Computed properties of MnCuZn6 (P4/mmm)

The starting structure is a calculated one from the Alexandria database (agm003771891).

The geometry is from PBEsol (VASP, 500 eV cutoff) under symmetry constraints. Values from the machine-learned potential PET-OMat-S follow a separate relaxation.

Computing times, on virtual CPUs of a shared Intel Xeon server
Method | k-points | One run
PBEsol (VASP) | 10×10×6 | not given
MS-B86bl (VASP) | 10×10×6 | not given
r2SCAN (GPAW) | 10×10×6 | 7.2 min on 8 CPUs
PET-OMat-S | n/a | under 1 s on 1 CPU
PBEsol+DMFT (w2dynamics) | 10×10×6 | not given
One run is the wall time to compute the 8-atom cell from scratch, at fixed geometry with those k-points, plus any analysis of its bands, orbitals and charges, which differs between methods. DMFT's k-points and times are for primitive cells, which can have fewer atoms, and one run covers its bands and all the iterations of its loop.

The formation energy's elemental references include antiferromagnetic fcc Mn. The anisotropy is the energy with the spins across an axis, as a mean over such directions, less that with them along it. Here that axis is the crystal's main axis of symmetry. It is the spin-orbit part alone, with no dipolar or shape energy, for a perfectly ordered crystal at 0 K, from the magnetic force theorem on a finer k-mesh than the one listed (in the first method, 17×17×9). In tests on 17 metals, PBEsol gave the measured sign for 16, but came within a factor of two for only 10. Bulk MnCuZn6 was computed with parallel spins. At its relaxed geometry under PBEsol, one antiparallel start ends about 125 meV per magnetic atom higher, and no other order was tried.

data_MnCuZn6
_symmetry_space_group_name_H-M 'P4/mmm'
_symmetry_Int_Tables_number 123
_cell_length_a 3.881
_cell_length_b 3.881
_cell_length_c 6.999
_cell_angle_alpha 90
_cell_angle_beta 90
_cell_angle_gamma 90
loop_
_atom_site_label
_atom_site_fract_x
_atom_site_fract_y
_atom_site_fract_z
Mn1 0 0 0
Cu1 0 0 0.5
Zn1 0.5 0.5 0
Zn2 0.5 0.5 0.5
Zn3 0 0.5 0.2525

At 0 K, PET-OMat-S finds no imaginary vibration in a supercell of 32 atoms.

Method | Formation energy (eV/atom) | Spin moment per atom (μB) | Volume per atom (Å³) | Magnetocrystalline anisotropy (positive for an easy axis), in meV/atom
PBEsol | −0.020 | 0.38 | 13.18 | 0.010
PET-OMat-S | −0.037 | n/a | 13.93 | n/a

It has no band gap in PBEsol, and the states at the Fermi level are mainly Mn d and Zn p. Dynamical mean-field theory (PBEsol+DMFT in w2dynamics; U = 6 eV and J = 0.76 eV on Mn d) describes the paramagnet at 600 K. Such results depend on U and J. The paramagnet is a bad metal, in which d electrons of Mn scatter too strongly to form quasiparticles, so it has no mass enhancement. It has unscreened d moments of up to 2.7 μB.